Relaxed structures: WMoS4

In WMoS4, every S atom was replaced by O or Se. Each began in the structure of WMoS4, and the atoms and the lattice relaxed within its symmetry.

WMoO4 (P-3m1), relaxed in PBE+D3(BJ):
{"group": "P-3m1", "cell": {"a": 2.818, "c": 20.043}, "sites": [["Mo", "2d", "1/3", "2/3", 0.8754], ["O", "2d", "1/3", "2/3", 0.0636], ["O", "2d", "1/3", "2/3", 0.1855], ["O", "2d", "1/3", "2/3", 0.5637], ["O", "2d", "1/3", "2/3", 0.6871], ["W", "2d", "1/3", "2/3", 0.3746]]}

WMoSe4 (P-3m1), held on the lattice of WMoS4, relaxed in PBE+D3(BJ):
{"group": "P-3m1", "cell": {"a": 3.152, "c": 24.194}, "sites": [["Mo", "2d", "1/3", "2/3", 0.8754], ["Se", "2d", "1/3", "2/3", 0.0544], ["Se", "2d", "1/3", "2/3", 0.1947], ["Se", "2d", "1/3", "2/3", 0.5547], ["Se", "2d", "1/3", "2/3", 0.6962], ["W", "2d", "1/3", "2/3", 0.3746]]}
